Relaxed structures: SnS

Films of SnS with (010) faces were cut to different thicknesses. Each has the bulk's composition, and bare surfaces. The in-plane lattice was held at the bulk's, and all atoms relaxed.

SnS (Pnma), relaxed in SCAN (VASP) (doubtful: it relaxed to a cell whose proportions differ from the given one's by over 8%):
{"group": "Pnma", "cell": {"a": 11.234, "b": 3.949, "c": 4.532}, "sites": [["S", "4c", 0.1503, 0.75, 0.5105], ["Sn", "4c", 0.1195, 0.25, 0.1308]]}

The (010) surface of SnS (Pnma), 8.0 Å film, relaxed in SCAN (VASP):
16
Lattice="4.5308 0 0 0 11.2304 0 0 0 18.9775" pbc="T T F"
S 2.265 1.587 6.634
S 0 7.202 6.634
Sn 2.265 4.076 6.782
Sn 0 9.691 6.782
Sn 0 1.369 8.178
Sn 2.265 6.985 8.178
S 0 3.933 8.331
S 2.265 9.548 8.331
S 2.265 1.682 10.647
S 0 7.298 10.647
Sn 2.265 4.246 10.799
Sn 0 9.861 10.799
Sn 0 1.539 12.196
Sn 2.265 7.154 12.196
S 0 4.028 12.344
S 2.265 9.643 12.344
